Relaxed structures: MgPd3Cu2

The outermost plane of Cu on both faces of a (10-10) film of MgPd3Cu2 was replaced by Ni, Ag or Au. The film has 12 atoms in its cell. They relaxed, at the in-plane lattice that an earlier step gave it.

A (10-10) film of MgPd3Cu2, about 7 Å thick ({211} on the underlying cubic axes), relaxed in PBEsol:
12
Lattice="4.2534 0 0 0 5.2163 0 0 0 19.1393" pbc="T T F"
Pd 0 0.956 6.635
Cu 0 3.517 6.674
Mg 2.127 5.081 7.567
Pd 2.127 2.514 7.721
Cu 0 1.819 8.994
Pd 0 4.396 9.028
Pd 2.127 0.82 10.111
Cu 2.127 3.397 10.145
Pd 0 2.703 11.418
Mg 0 0.136 11.572
Cu 2.127 1.7 12.465
Pd 2.127 4.261 12.504

A (10-10) film of MgPd3Cu2, about 7 Å thick ({211} on the underlying cubic axes), relaxed in r2SCAN:
12
Lattice="4.2534 0 0 0 5.2163 0 0 0 19.1393" pbc="T T F"
Pd 0 0.98 6.568
Cu 0 3.552 6.621
Mg 2.127 5.151 7.577
Pd 2.127 2.579 7.716
Cu 0 1.799 8.959
Pd 0 4.38 9.003
Pd 2.127 0.836 10.136
Cu 2.127 3.418 10.18
Pd 0 2.637 11.424
Mg 0 0.065 11.562
Cu 2.127 1.664 12.518
Pd 2.127 4.237 12.571

A (10-10) film of MgPd3Cu2, about 7 Å thick ({211} on the underlying cubic axes), with Ni for the outermost Cu, spin-polarized, relaxed in PBEsol:
12
Lattice="4.2534 0 0 0 5.2163 0 0 0 18.8709" pbc="T T F"
Pd 0 0.798 6.595
Ni 0 3.332 6.758
Mg 2.127 4.829 7.365
Pd 2.127 2.275 7.504
Cu 0 1.91 8.944
Pd 0 4.474 8.964
Pd 2.127 0.742 9.907
Cu 2.127 3.307 9.927
Pd 0 2.942 11.367
Mg 0 0.388 11.506
Ni 2.127 1.884 12.113
Pd 2.127 4.418 12.276

A (10-10) film of MgPd3Cu2, about 7 Å thick ({211} on the underlying cubic axes), with Ag for the outermost Cu, relaxed in PBEsol:
12
Lattice="4.2534 0 0 0 5.2163 0 0 0 18.8709" pbc="T T F"
Ag 0 3.645 6.179
Pd 0 1.05 6.482
Mg 2.127 5.167 7.472
Pd 2.127 2.575 7.619
Pd 0 4.36 8.847
Cu 0 1.782 8.857
Pd 2.127 0.857 10.024
Cu 2.127 3.434 10.014
Pd 0 2.642 11.252
Mg 0 0.049 11.398
Pd 2.127 4.166 12.389
Ag 2.127 1.572 12.692

A (10-10) film of MgPd3Cu2, about 7 Å thick ({211} on the underlying cubic axes), with Ag for the outermost Cu, relaxed in r2SCAN:
12
Lattice="4.2534 0 0 0 5.2163 0 0 0 18.8709" pbc="T T F"
Ag 0 3.663 6.106
Pd 0 1.063 6.437
Mg 2.127 0.003 7.488
Pd 2.127 2.621 7.605
Cu 0 1.772 8.838
Pd 0 4.351 8.819
Cu 2.127 3.444 10.033
Pd 2.127 0.866 10.052
Pd 0 2.595 11.266
Mg 0 5.213 11.383
Pd 2.127 4.153 12.434
Ag 2.127 1.553 12.765

A (10-10) film of MgPd3Cu2, about 7 Å thick ({211} on the underlying cubic axes), with Au for the outermost Cu, relaxed in PBEsol:
12
Lattice="4.2534 0 0 0 5.2163 0 0 0 18.8709" pbc="T T F"
Au 0 3.637 6.254
Pd 0 1.038 6.458
Mg 2.127 5.105 7.407
Pd 2.127 2.52 7.619
Cu 0 1.812 8.853
Pd 0 4.396 8.906
Pd 2.127 0.821 9.965
Cu 2.127 3.404 10.018
Pd 0 2.696 11.252
Mg 0 0.111 11.464
Pd 2.127 4.178 12.413
Au 2.127 1.58 12.617

A (10-10) film of MgPd3Cu2, about 7 Å thick ({211} on the underlying cubic axes), with Au for the outermost Cu, relaxed in r2SCAN:
12
Lattice="4.2534 0 0 0 5.2163 0 0 0 18.8709" pbc="T T F"
Au 0 3.689 6.191
Pd 0 1.085 6.393
Mg 2.127 5.163 7.399
Pd 2.127 2.573 7.615
Cu 0 1.799 8.826
Pd 0 4.387 8.891
Pd 2.127 0.83 9.98
Cu 2.127 3.418 10.045
Pd 0 2.643 11.255
Mg 0 0.053 11.472
Pd 2.127 4.131 12.478
Au 2.127 1.528 12.679
